Relaxed structures: SrCa2P2

In SrCa2P2, every P atom was replaced by As or Sb. Each began in the structure of SrCa2P2, and the atoms and the lattice relaxed within its symmetry.

SrCa2P2 (P-3m1), relaxed in LDA (GPAW):
{"group": "P-3m1", "cell": {"a": 4.625, "c": 7.251}, "sites": [["Ca", "2d", "1/3", "2/3", 0.3521], ["P", "2d", "1/3", "2/3", 0.7579], ["Sr", "1a", 0, 0, 0]]}

SrCa2P2 (P-3m1), relaxed in mBEEF (VASP):
{"group": "P-3m1", "cell": {"a": 4.72, "c": 7.55}, "sites": [["Ca", "2d", "1/3", "2/3", 0.3539], ["P", "2d", "1/3", "2/3", 0.7543], ["Sr", "1a", 0, 0, 0]]}

SrCa2As2 (P-3m1), relaxed in mBEEF (VASP):
{"group": "P-3m1", "cell": {"a": 4.834, "c": 7.697}, "sites": [["As", "2d", "1/3", "2/3", 0.7564], ["Ca", "2d", "1/3", "2/3", 0.3537], ["Sr", "1a", 0, 0, 0]]}

SrCa2Sb2 (P-3m1), relaxed in mBEEF (VASP):
{"group": "P-3m1", "cell": {"a": 5.156, "c": 8.112}, "sites": [["Ca", "2d", "1/3", "2/3", 0.3536], ["Sb", "2d", "1/3", "2/3", 0.7601], ["Sr", "1a", 0, 0, 0]]}

SrCa2Sb2 (P-3m1), relaxed in HSE06 (VASP):
{"group": "P-3m1", "cell": {"a": 5.144, "c": 7.977}, "sites": [["Ca", "2d", "1/3", "2/3", 0.3536], ["Sb", "2d", "1/3", "2/3", 0.7623], ["Sr", "1a", 0, 0, 0]]}

SrCa2As2 (P-3m1), held on the lattice of SrCa2P2, relaxed in r2SCAN (VASP):
{"group": "P-3m1", "cell": {"a": 4.705, "c": 7.494}, "sites": [["As", "2d", "1/3", "2/3", 0.76], ["Ca", "2d", "1/3", "2/3", 0.3546], ["Sr", "1a", 0, 0, 0]]}

SrCa2As2 (P-3m1), held on the lattice of SrCa2P2, relaxed in PBEsol (Quantum ESPRESSO):
{"group": "P-3m1", "cell": {"a": 4.661, "c": 7.353}, "sites": [["As", "2d", "1/3", "2/3", 0.7631], ["Ca", "2d", "1/3", "2/3", 0.3536], ["Sr", "1a", 0, 0, 0]]}

SrCa2As2 (P-3m1), held on the lattice of SrCa2P2, relaxed in LDA (GPAW):
{"group": "P-3m1", "cell": {"a": 4.625, "c": 7.251}, "sites": [["As", "2d", "1/3", "2/3", 0.7634], ["Ca", "2d", "1/3", "2/3", 0.3532], ["Sr", "1a", 0, 0, 0]]}

SrCa2As2 (P-3m1), held on the lattice of SrCa2P2, relaxed in mBEEF (VASP):
{"group": "P-3m1", "cell": {"a": 4.719, "c": 7.556}, "sites": [["As", "2d", "1/3", "2/3", 0.7596], ["Ca", "2d", "1/3", "2/3", 0.3544], ["Sr", "1a", 0, 0, 0]]}

SrCa2As2 (P-3m1), held on the lattice of SrCa2P2, relaxed in HSE06 (VASP):
{"group": "P-3m1", "cell": {"a": 4.701, "c": 7.491}, "sites": [["As", "2d", "1/3", "2/3", 0.7606], ["Ca", "2d", "1/3", "2/3", 0.3541], ["Sr", "1a", 0, 0, 0]]}
